Cubic NaLaCo6O8 from first principles

The starting structure is that of NaErPd6O8 (Pm-3), with Pd replaced by Co, and Er replaced by La.

VASP relaxed the atoms and the lattice in PBE+U, with PBE PAW potentials (O, Na_pv, Co, La), a 520 eV cutoff, Gaussian smearing of 0.05 eV, U = 3.32 eV on Co d and 4×4×4 k-points along the computed cell's own vectors. r2SCAN was run once at that geometry, with no U, from the same starting spins. The spins are collinear and spin–orbit coupling is left out, so no moment has an orbital part. An atom's moment is the part within a sphere round it, so the atoms' moments needn't add up to the cell's. In a test, such moments on V to Ni lay typically 0.2 to 0.4 μB from measured ordered moments. In a test, a search of spin orders like the one below ended with antiparallel spins for three in four known antiferromagnets, and with parallel ones for seven in eight ferromagnets.

Computing times, on virtual CPUs of a shared server
Method | k-points | Work | Runs | Total CPU time
PBE+U (VASP) | 4×4×4 | 1 cell of 16 atoms, relaxed | 8 | 1.9 h
r2SCAN (VASP) | 4×4×4 | 1 cell of 16 atoms, fixed geometry | 1 | 4.8 h
A total includes any relaxation, mostly from another method's geometry, and further runs for band edges, spin states, other properties or references, whose cells and meshes can differ.

The PBE+U formation energy is against the pure elements, each relaxed by the same method but with no U on Co. It includes the fitted corrections of Wang et al. (2021) that the Materials Project uses: −0.687 eV for each O and −1.638 eV for each Co. In a test on known compounds, such values lay typically 0.05 eV per atom from measured enthalpies, and over 0.18 in one case of ten. It doesn't show whether the crystal is stable against other compounds.

Net spin moment of the 16-atom cell: PBE+U gives 0.00 μB, r2SCAN gives 0.01 μB
Formation energy: PBE+U gives −1.568 eV/atom
Volume: PBE+U gives 11.75 Å³ per atom

In PBE+U the state given has antiparallel spins that cancel, and a gap at the computed k-points. Its spins started with sizes of 4 μB on Co. The crystal was first relaxed from a start with parallel spins, and two other patterns of signs were then tried at that geometry. The lower lay 61 meV per atom of Co below the first state, so it was relaxed in its turn and is the one given. The first had parallel spins, with a net moment of 18.00 μB for this cell. An order that wasn't tried may lie lower. The relaxation kept the symmetry of the atoms and their starting spins. Any distortions of under 0.02 Å were then averaged out.

The crystal is cubic (Pm-3). Its 16-atom cell in fractional coordinates:
a, b, c = 5.729, 5.729, 5.729 Å; α, β, γ = 90°, 90°, 90°
O 0.2505 0.2505 0.2505
O 0.7495 0.7495 0.7495
O 0.7495 0.7495 0.2505
O 0.7495 0.2505 0.7495
O 0.2505 0.2505 0.7495
O 0.2505 0.7495 0.2505
O 0.2505 0.7495 0.7495
O 0.7495 0.2505 0.2505
Na 0.5 0.5 0.5
Co 0.2576 0 0.5
Co 0.7424 0 0.5
Co 0.5 0.2576 0
Co 0.5 0.7424 0
Co 0 0.5 0.2576
Co 0 0.5 0.7424
La 0 0 0

Spin moments in μB, in the same order of atoms:
PBE+U: 0.06 −0.06 −0.06 0.06 0.06 −0.06 −0.06 0.06 0.00 2.60 2.60 2.62 −2.62 −2.60 −2.60 0.00
r2SCAN: 0.07 −0.07 −0.07 0.07 0.07 −0.07 −0.07 0.07 0.00 2.53 2.53 2.55 −2.53 −2.53 −2.53 0.00